Relaxed structures: PtNi2B

In PtNi2B, a fraction x of the Pt atoms was replaced by Pd. Every composition used one cell of 8 atoms with 2 of these sites, and the atoms and the lattice relaxed.

PtNi2B (Cmcm), relaxed in PBEsol (our DFT code):
{"group": "Cmcm", "cell": {"a": 2.823, "b": 8.331, "c": 7.029}, "sites": [["B", "4c", 0, 0.2793, 0.25], ["Ni", "8f", 0, 0.1423, 0.5677], ["Pt", "4c", 0, 0.4235, 0.75]]}

PtNi2B (Cmcm), relaxed in mBEEF (VASP):
{"group": "Cmcm", "cell": {"a": 2.792, "b": 8.273, "c": 7.08}, "sites": [["B", "4c", 0, 0.2789, 0.25], ["Ni", "8f", 0, 0.1419, 0.5671], ["Pt", "4c", 0, 0.4234, 0.75]]}

PtNi2B (Cmcm), relaxed in r2SCAN+rVV10 (our DFT code):
{"group": "Cmcm", "cell": {"a": 2.836, "b": 8.332, "c": 7.002}, "sites": [["B", "4c", 0, 0.2796, 0.25], ["Ni", "8f", 0, 0.1428, 0.5677], ["Pt", "4c", 0, 0.4241, 0.75]]}

PtNi2B (Cmcm), relaxed in HSE12+SOC (our DFT code):
{"group": "Cmcm", "cell": {"a": 2.768, "b": 8.388, "c": 7.127}, "sites": [["B", "4c", 0, 0.2844, 0.25], ["Ni", "8f", 0, 0.1413, 0.5696], ["Pt", "4c", 0, 0.4192, 0.75]]}

PtNi2B (Cmcm), relaxed in HSE06 (our DFT code):
{"group": "Cmcm", "cell": {"a": 2.782, "b": 8.398, "c": 7.129}, "sites": [["B", "4c", 0, 0.2835, 0.25], ["Ni", "8f", 0, 0.1416, 0.5697], ["Pt", "4c", 0, 0.4197, 0.75]]}

PdPtNi4B2 (Amm2), relaxed in PBEsol (our DFT code):
{"group": "Amm2", "cell": {"a": 6.739, "b": 2.953, "c": 8.217}, "sites": [["B", "2a", 0, 0, 0.2741], ["B", "2b", 0.5, 0, 0.7256], ["Ni", "4c", 0.1851, 0, 0.855], ["Ni", "4c", 0.3171, 0, 0.1451], ["Pd", "2b", 0.5, 0, 0.429], ["Pt", "2a", 0, 0, 0.5712]]}

PdPtNi4B2 (Amm2), relaxed in r2SCAN+rVV10 (our DFT code):
{"group": "Amm2", "cell": {"a": 6.693, "b": 2.976, "c": 8.219}, "sites": [["B", "2a", 0, 0, 0.2741], ["B", "2b", 0.5, 0, 0.7249], ["Ni", "4c", 0.1853, 0, 0.8543], ["Ni", "4c", 0.3166, 0, 0.146], ["Pd", "2b", 0.5, 0, 0.4305], ["Pt", "2a", 0, 0, 0.5698]]}

PdPtNi4B2 (Amm2), relaxed in HSE12+SOC (our DFT code) (doubtful: it relaxed to a cell whose proportions differ from the given one's by over 8%):
{"group": "Amm2", "cell": {"a": 7.028, "b": 2.777, "c": 8.436}, "sites": [["B", "2a", 0, 0, 0.2822], ["B", "2b", 0.5, 0, 0.7164], ["Ni", "4c", 0.1808, 0, 0.8579], ["Ni", "4c", 0.3203, 0, 0.143], ["Pd", "2b", 0.5, 0, 0.4205], ["Pt", "2a", 0, 0, 0.5791]]}

PdPtNi4B2 (Amm2), relaxed in HSE06 (our DFT code) (doubtful: it relaxed to a cell whose proportions differ from the given one's by over 8%):
{"group": "Amm2", "cell": {"a": 7.035, "b": 2.79, "c": 8.435}, "sites": [["B", "2a", 0, 0, 0.2817], ["B", "2b", 0.5, 0, 0.7173], ["Ni", "4c", 0.1811, 0, 0.8576], ["Ni", "4c", 0.3204, 0, 0.143], ["Pd", "2b", 0.5, 0, 0.4209], ["Pt", "2a", 0, 0, 0.5787]]}

PdNi2B (Cmcm), relaxed in HSE12+SOC (our DFT code) (doubtful: it relaxed to a cell whose proportions differ from the given one's by over 8%):
{"group": "Cmcm", "cell": {"a": 2.803, "b": 8.442, "c": 6.929}, "sites": [["B", "4c", 0, 0.2822, 0.25], ["Ni", "8f", 0, 0.1438, 0.5696], ["Pd", "4c", 0, 0.422, 0.75]]}

PdNi2B (Cmcm), relaxed in HSE06 (our DFT code) (doubtful: it relaxed to a cell whose proportions differ from the given one's by over 8%):
{"group": "Cmcm", "cell": {"a": 2.823, "b": 8.433, "c": 6.917}, "sites": [["B", "4c", 0, 0.2808, 0.25], ["Ni", "8f", 0, 0.144, 0.5693], ["Pd", "4c", 0, 0.4228, 0.75]]}
